Relaxed structures: Cs2PbGeBr6

The amount of Se in Cs2PbGeBr6 was varied, by putting it in place of one Br atom in cells of 40 and 10 atoms. In each cell the atoms and the lattice relaxed.

Cs2PbGeBr6 (Fm-3m), relaxed in r2SCAN (our DFT code):
{"group": "Fm-3m", "cell": {"a": 11.47}, "sites": [["Br", "24e", 0, 0, 0.2588], ["Cs", "8c", 0.25, 0.25, 0.25], ["Ge", "4b", 0, 0, 0.5], ["Pb", "4a", 0, 0, 0]]}

Cs2PbGeBr6 (Fm-3m), relaxed in PBEsol+D3(BJ) (GPAW):
{"group": "Fm-3m", "cell": {"a": 11.181}, "sites": [["Br", "24e", 0, 0, 0.259], ["Cs", "8c", 0.25, 0.25, 0.25], ["Ge", "4b", 0, 0, 0.5], ["Pb", "4a", 0, 0, 0]]}

Cs2PbGeBr6 (Fm-3m), relaxed in r2SCAN+rVV10+SOC (our DFT code):
{"group": "Fm-3m", "cell": {"a": 11.354}, "sites": [["Br", "24e", 0, 0, 0.2589], ["Cs", "8c", 0.25, 0.25, 0.25], ["Ge", "4b", 0, 0, 0.5], ["Pb", "4a", 0, 0, 0]]}

Cs2PbGeBr6 (Fm-3m), relaxed in HSE06 (VASP):
{"group": "Fm-3m", "cell": {"a": 11.518}, "sites": [["Br", "24e", 0, 0, 0.2588], ["Cs", "8c", 0.25, 0.25, 0.25], ["Ge", "4b", 0, 0, 0.5], ["Pb", "4a", 0, 0, 0]]}

Cs2PbGeBr6 (Fm-3m), relaxed in LDA (CP2K):
{"group": "Fm-3m", "cell": {"a": 11.162}, "sites": [["Br", "24e", 0, 0, 0.2583], ["Cs", "8c", 0.25, 0.25, 0.25], ["Ge", "4b", 0, 0, 0.5], ["Pb", "4a", 0, 0, 0]]}

Se substituting for Br in Cs2PbGeBr6 (Fm-3m), 4.17% Se, relaxed in r2SCAN (our DFT code):
{"group": "P4mm", "cell": {"a": 11.422, "c": 11.509}, "sites": [["Br", "1a", 0, 0, 0.2529], ["Br", "1a", 0, 0, 0.7357], ["Br", "1b", 0.5, 0.5, 0.2446], ["Br", "2c", 0, 0.5, 0.2363], ["Br", "2c", 0, 0.5, 0.7537], ["Br", "4e", 0, 0.2414, 0.4986], ["Br", "4e", 0, 0.2592, 0.9989], ["Br", "4f", 0.2403, 0.5, 0.0025], ["Br", "4f", 0.2597, 0.5, 0.4917], ["Cs", "4d", 0.2532, 0.2532, 0.2496], ["Cs", "4d", 0.254, 0.254, 0.751], ["Ge", "1a", 0, 0, 0.5082], ["Ge", "1b", 0.5, 0.5, 0.5385], ["Ge", "2c", 0, 0.5, 0.0079], ["Pb", "1a", 0, 0, 0.0052], ["Pb", "1b", 0.5, 0.5, 0.9976], ["Pb", "2c", 0, 0.5, 0.5059], ["Se", "1b", 0.5, 0.5, 0.7405]]}

Se substituting for Br in Cs2PbGeBr6 (Fm-3m), 4.17% Se, relaxed in PBEsol (our DFT code):
{"group": "P4mm", "cell": {"a": 11.292, "c": 11.309}, "sites": [["Br", "1a", 0, 0, 0.259], ["Br", "1a", 0, 0, 0.7407], ["Br", "1b", 0.5, 0.5, 0.2483], ["Br", "2c", 0, 0.5, 0.2408], ["Br", "2c", 0, 0.5, 0.759], ["Br", "4e", 0, 0.2412, 0.4993], ["Br", "4e", 0, 0.2594, 0.0013], ["Br", "4f", 0.2401, 0.5, 0.004], ["Br", "4f", 0.2598, 0.5, 0.4907], ["Cs", "4d", 0.2541, 0.2541, 0.2491], ["Cs", "4d", 0.2551, 0.2551, 0.7502], ["Ge", "1a", 0, 0, 0.5005], ["Ge", "1b", 0.5, 0.5, 0.531], ["Ge", "2c", 0, 0.5, 0.0021], ["Pb", "1a", 0, 0, 0.9999], ["Pb", "1b", 0.5, 0.5, 0.9942], ["Pb", "2c", 0, 0.5, 0.5021], ["Se", "1b", 0.5, 0.5, 0.7401]]}

Se substituting for Br in Cs2PbGeBr6 (Fm-3m), 4.17% Se, relaxed in HSE06 (VASP):
{"group": "P4mm", "cell": {"a": 11.454, "c": 11.563}, "sites": [["Br", "1a", 0, 0, 0.2519], ["Br", "1a", 0, 0, 0.7345], ["Br", "1b", 0.5, 0.5, 0.2427], ["Br", "2c", 0, 0.5, 0.2356], ["Br", "2c", 0, 0.5, 0.7527], ["Br", "4e", 0, 0.2417, 0.4986], ["Br", "4e", 0, 0.2592, 0.999], ["Br", "4f", 0.2406, 0.5, 0.0025], ["Br", "4f", 0.2607, 0.5, 0.4924], ["Cs", "4d", 0.2531, 0.2531, 0.2498], ["Cs", "4d", 0.2543, 0.2543, 0.7523], ["Ge", "1a", 0, 0, 0.5079], ["Ge", "1b", 0.5, 0.5, 0.539], ["Ge", "2c", 0, 0.5, 0.0073], ["Pb", "1a", 0, 0, 0.0053], ["Pb", "1b", 0.5, 0.5, 0.9978], ["Pb", "2c", 0, 0.5, 0.5057], ["Se", "1b", 0.5, 0.5, 0.7401]]}

Se substituting for Br in Cs2PbGeBr6 (Fm-3m), 4.17% Se, relaxed in LDA (CP2K):
{"group": "P4mm", "cell": {"a": 11.125, "c": 11.135}, "sites": [["Br", "1a", 0, 0, 0.259], ["Br", "1a", 0, 0, 0.7424], ["Br", "1b", 0.5, 0.5, 0.2486], ["Br", "2c", 0, 0.5, 0.2414], ["Br", "2c", 0, 0.5, 0.7584], ["Br", "4e", 0, 0.2418, 0.5], ["Br", "4e", 0, 0.2586, 0.0001], ["Br", "4f", 0.2409, 0.5, 0.0052], ["Br", "4f", 0.2586, 0.5, 0.4866], ["Cs", "4d", 0.2527, 0.2527, 0.7505], ["Cs", "4d", 0.2543, 0.2543, 0.2496], ["Ge", "1a", 0, 0, 0.5013], ["Ge", "1b", 0.5, 0.5, 0.532], ["Ge", "2c", 0, 0.5, 0.0032], ["Pb", "1a", 0, 0, 0.0013], ["Pb", "1b", 0.5, 0.5, 0.994], ["Pb", "2c", 0, 0.5, 0.5031], ["Se", "1b", 0.5, 0.5, 0.7411]]}

Se substituting for Br in Cs2PbGeBr6 (Fm-3m), 16.7% Se, relaxed in r2SCAN (our DFT code):
10
Lattice="0 5.5598 5.5598 5.9476 0 5.5598 5.9476 5.5598 0" pbc="T T T"
Cs 2.976 2.78 2.78
Br 6.039 5.56 2.948
Br 6.039 2.948 5.56
Se 3.042 5.56 5.56
Ge 5.34 5.56 5.56
Br 9.097 5.56 5.56
Pb 11.889 5.56 5.56
Br 6.039 8.171 5.56
Br 6.039 5.56 8.171
Cs 8.924 8.34 8.34

Se substituting for Br in Cs2PbGeBr6 (Fm-3m), 16.7% Se, relaxed in PBEsol (our DFT code):
10
Lattice="0 5.4969 5.4969 5.8444 0 5.4969 5.8444 5.4969 0" pbc="T T T"
Cs 2.918 2.748 2.748
Br 5.95 5.497 2.916
Br 5.95 2.916 5.497
Se 2.957 5.497 5.497
Ge 5.274 5.497 5.497
Br 8.895 5.497 5.497
Pb 11.681 5.497 5.497
Br 5.95 8.077 5.497
Br 5.95 5.497 8.077
Cs 8.763 8.245 8.245

Se substituting for Br in Cs2PbGeBr6 (Fm-3m), 16.7% Se, relaxed in PBEsol+D3(BJ) (GPAW):
10
Lattice="0 5.5421 5.5421 5.3678 0 5.5421 5.3678 5.5421 0" pbc="T T T"
Cs 2.706 2.771 2.771
Br 5.415 5.542 2.893
Br 5.415 2.893 5.542
Pb 0.041 5.542 5.542
Se 2.77 5.542 5.542
Ge 5.149 5.542 5.542
Br 7.909 5.542 5.542
Br 5.415 8.191 5.542
Br 5.415 5.542 8.191
Cs 8.074 8.313 8.313

Se substituting for Br in Cs2PbGeBr6 (Fm-3m), 16.7% Se, relaxed in r2SCAN+rVV10+SOC (our DFT code):
10
Lattice="0 5.5156 5.5156 5.8257 0 5.5156 5.8257 5.5156 0" pbc="T T T"
Cs 2.935 2.758 2.758
Br 5.923 5.516 2.921
Br 5.923 2.921 5.516
Se 2.967 5.516 5.516
Ge 5.266 5.516 5.516
Br 8.838 5.516 5.516
Pb 11.623 5.516 5.516
Br 5.923 8.11 5.516
Br 5.923 5.516 8.11
Cs 8.761 8.273 8.273

Se substituting for Br in Cs2PbGeBr6 (Fm-3m), 16.7% Se, relaxed in HSE06 (VASP):
10
Lattice="0 5.5604 5.5604 6.0378 0 5.5604 6.0378 5.5604 0" pbc="T T T"
Cs 2.997 2.78 2.78
Br 6.122 5.56 2.962
Br 6.122 2.962 5.56
Pb 0.008 5.56 5.56
Se 3.104 5.56 5.56
Ge 5.407 5.56 5.56
Br 9.301 5.56 5.56
Br 6.122 8.159 5.56
Br 6.122 5.56 8.159
Cs 9.035 8.341 8.341

Se substituting for Br in Cs2PbGeBr6 (Fm-3m), 16.7% Se, relaxed in LDA (CP2K):
10
Lattice="0 5.4466 5.4466 5.6404 0 5.4466 5.6404 5.4466 0" pbc="T T T"
Cs 2.817 2.723 2.723
Br 5.78 5.447 2.866
Br 5.78 2.866 5.447
Se 2.845 5.447 5.447
Ge 5.125 5.447 5.447
Br 8.469 5.447 5.447
Pb 11.21 5.447 5.447
Br 5.78 8.027 5.447
Br 5.78 5.447 8.027
Cs 8.458 8.17 8.17
